Relaxed structures: Gd2Ni2In

In Gd2Ni2In, every Ni atom was replaced by Ag or Au. Each began in the structure of Gd2Ni2In, and the atoms and the lattice relaxed within its symmetry.

Gd2Ni2In (P4/mbm), spin-polarized, relaxed in PBEsol:
{"group": "P4/mbm", "cell": {"a": 7.332, "c": 3.624}, "sites": [["Gd", "4g", 0.1751, 0.6751, 0], ["In", "2b", 0, 0, 0.5], ["Ni", "4h", 0.12, 0.38, 0.5]]}

Gd2Ni2In (P4/mbm), spin-polarized, relaxed in r2SCAN:
{"group": "P4/mbm", "cell": {"a": 7.414, "c": 3.674}, "sites": [["Gd", "4g", 0.1755, 0.6755, 0], ["In", "2b", 0, 0, 0.5], ["Ni", "4h", 0.119, 0.381, 0.5]]}

Gd2Ni2In (P4/mbm), spin-polarized, relaxed in HSEsol:
{"group": "P4/mbm", "cell": {"a": 7.402, "c": 3.586}, "sites": [["Gd", "4g", 0.1746, 0.6746, 0], ["In", "2b", 0, 0, 0.5], ["Ni", "4h", 0.1217, 0.3783, 0.5]]}

Gd2Ag2In (P4/mbm), spin-polarized, relaxed in r2SCAN:
{"group": "P4/mbm", "cell": {"a": 7.831, "c": 3.986}, "sites": [["Ag", "4h", 0.1258, 0.3742, 0.5], ["Gd", "4g", 0.1733, 0.6733, 0], ["In", "2b", 0, 0, 0.5]]}

Gd2Ag2In (P4/mbm), spin-polarized, relaxed in HSEsol:
{"group": "P4/mbm", "cell": {"a": 7.785, "c": 3.947}, "sites": [["Ag", "4h", 0.126, 0.374, 0.5], ["Gd", "4g", 0.1727, 0.6727, 0], ["In", "2b", 0, 0, 0.5]]}

Gd2Ag2In (P4/mbm), spin-polarized, relaxed in HSE06:
{"group": "P4/mbm", "cell": {"a": 7.88, "c": 4.004}, "sites": [["Ag", "4h", 0.1259, 0.3741, 0.5], ["Gd", "4g", 0.1726, 0.6726, 0], ["In", "2b", 0, 0, 0.5]]}

Gd2Au2In (P4/mbm), spin-polarized, relaxed in PBEsol:
{"group": "P4/mbm", "cell": {"a": 7.857, "c": 3.766}, "sites": [["Au", "4h", 0.1283, 0.3717, 0.5], ["Gd", "4g", 0.1713, 0.6713, 0], ["In", "2b", 0, 0, 0.5]]}

Gd2Au2In (P4/mbm), spin-polarized, relaxed in r2SCAN:
{"group": "P4/mbm", "cell": {"a": 7.879, "c": 3.872}, "sites": [["Au", "4h", 0.1283, 0.3717, 0.5], ["Gd", "4g", 0.1714, 0.6714, 0], ["In", "2b", 0, 0, 0.5]]}

Gd2Au2In (P4/mbm), spin-polarized, relaxed in HSEsol:
{"group": "P4/mbm", "cell": {"a": 7.812, "c": 3.848}, "sites": [["Au", "4h", 0.128, 0.372, 0.5], ["Gd", "4g", 0.1712, 0.6712, 0], ["In", "2b", 0, 0, 0.5]]}

Gd2Au2In (P4/mbm), spin-polarized, relaxed in HSE06:
{"group": "P4/mbm", "cell": {"a": 7.899, "c": 3.893}, "sites": [["Au", "4h", 0.1278, 0.3722, 0.5], ["Gd", "4g", 0.1712, 0.6712, 0], ["In", "2b", 0, 0, 0.5]]}

Gd2Ag2In (P4/mbm), held on the lattice of Gd2Ni2In, spin-polarized, relaxed in PBEsol:
{"group": "P4/mbm", "cell": {"a": 7.333, "c": 3.624}, "sites": [["Ag", "4h", 0.128, 0.372, 0.5], ["Gd", "4g", 0.1735, 0.6735, 0], ["In", "2b", 0, 0, 0.5]]}

Gd2Ag2In (P4/mbm), held on the lattice of Gd2Ni2In, spin-polarized, relaxed in r2SCAN:
{"group": "P4/mbm", "cell": {"a": 7.416, "c": 3.673}, "sites": [["Ag", "4h", 0.1274, 0.3726, 0.5], ["Gd", "4g", 0.1739, 0.6739, 0], ["In", "2b", 0, 0, 0.5]]}

Gd2Ag2In (P4/mbm), held on the lattice of Gd2Ni2In, spin-polarized, relaxed in HSEsol:
{"group": "P4/mbm", "cell": {"a": 7.402, "c": 3.586}, "sites": [["Ag", "4h", 0.1269, 0.3731, 0.5], ["Gd", "4g", 0.174, 0.674, 0], ["In", "2b", 0, 0, 0.5]]}

Gd2Ag2In (P4/mbm), held on the lattice of Gd2Ni2In, spin-polarized, relaxed in HSE06:
{"group": "P4/mbm", "cell": {"a": 7.501, "c": 3.629}, "sites": [["Ag", "4h", 0.1267, 0.3733, 0.5], ["Gd", "4g", 0.1739, 0.6739, 0], ["In", "2b", 0, 0, 0.5]]}
